Relaxed structures: BeCo

Films of BeCo with (110) faces were cut to different thicknesses. Each has the bulk's composition, and bare surfaces. The in-plane lattice was held at the bulk's, and all atoms relaxed.

The (110) surface of BeCo (Pm-3m), 3.6 Å film, spin-polarized, relaxed in PBEsol (VASP):
4
Lattice="2.5657 0 0 0 3.6285 0 0 0 14.8132" pbc="T T F"
Be 0 1.814 6.285
Co 1.283 0 6.681
Co 1.283 1.814 8.132
Be 0 0 8.528

The (110) surface of BeCo (Pm-3m), 7.3 Å film, spin-polarized, relaxed in PBEsol (VASP):
8
Lattice="2.5657 0 0 0 3.6285 0 0 0 18.4397" pbc="T T F"
Be 0 1.814 6.458
Co 1.283 0 6.56
Co 1.283 1.814 8.25
Be 0 0 8.402
Be 0 1.814 10.038
Co 1.283 0 10.19
Co 1.283 1.814 11.879
Be 0 0 11.982

The (110) surface of BeCo (Pm-3m), 10.9 Å film, spin-polarized, relaxed in PBEsol (VASP):
12
Lattice="2.5657 0 0 0 3.6285 0 0 0 22.0661" pbc="T T F"
Be 0 1.814 6.475
Co 1.283 0 6.554
Co 1.283 1.814 8.263
Be 0 0 8.382
Be 0 1.814 10.078
Co 1.283 0 10.157
Co 1.283 1.814 11.909
Be 0 0 11.988
Be 0 1.814 13.684
Co 1.283 0 13.803
Co 1.283 1.814 15.513
Be 0 0 15.591

The (110) surface of BeCo (Pm-3m), 14.5 Å film, spin-polarized, relaxed in PBEsol (VASP):
16
Lattice="2.5657 0 0 0 3.6285 0 0 0 25.6926" pbc="T T F"
Co 1.283 0 6.548
Be 0 1.814 6.482
Co 1.283 1.814 8.268
Be 0 0 8.371
Co 1.283 0 10.149
Be 0 1.814 10.088
Co 1.283 1.814 11.918
Be 0 0 11.969
Be 0 1.814 13.723
Co 1.283 0 13.774
Co 1.283 1.814 15.544
Be 0 0 15.605
Be 0 1.814 17.321
Co 1.283 0 17.424
Co 1.283 1.814 19.144
Be 0 0 19.211
